Crystal record: PtPd4NiSi3 (Pm)

The starting structure is that of Pd2Si (P-62m), with 1/6 of the Pd replaced by Ni and 1/6 of the Pd replaced by Pt in one ordered arrangement.

How was it computed?
PBEsol: plane-wave DFT (GPAW), gave the structure
SevenNet-0: machine-learned potential, relaxed for itself

Computing times, on virtual CPUs of a shared server
Method | k-points | One run
PBEsol (GPAW) | 5×9×5 | 2.4 min on 8 CPUs
r2SCAN (VASP) | 5×9×5 | not given
SevenNet-0 | n/a | under 1 s on 1 CPU
One run is the wall time to compute the 9-atom cell from scratch, at fixed geometry with those k-points, plus any analysis of its bands, orbitals and charges, which differs between methods.

The density of states is a broadened average over interpolated bands, and can be 20% or more from the value at the Fermi level itself. The properties listed below are for a state with no moment on Ni.

Where are the atoms?
The crystal is monoclinic (Pm). Its primitive cell in POSCAR format:
PtPd4NiSi3
1.0
6.5607 0 0.0006
0 3.3722 0
-3.2797 0 5.5407
Si Ni Pd Pt
3 1 4 1
Direct
0.6603 0 0.3267
0.3291 0 0.6681
0.9989 0.5 0.0021
0.0205 0.5 0.3978
0.2616 0 0.2696
0.9925 0 0.718
0.7407 0 0.0101
0.6078 0.5 0.6094
0.3886 0.5 0.9981

What does the calculation predict?
Property | Method and value
Formation energy (eV/atom) | PBEsol gives −0.656, SevenNet-0 gives −0.610
Volume per atom (Å³) | PBEsol gives 13.62, SevenNet-0 gives 14.37
Bulk modulus (GPa) | SevenNet-0 gives 169
Density of states at E_F (states/eV per atom) | PBEsol gives 0.24

It has no band gap in PBEsol.

What is known of its stability?
At 0 K, SevenNet-0 finds it unstable, with imaginary vibration in a supercell of 72 atoms (down to 30i cm⁻¹).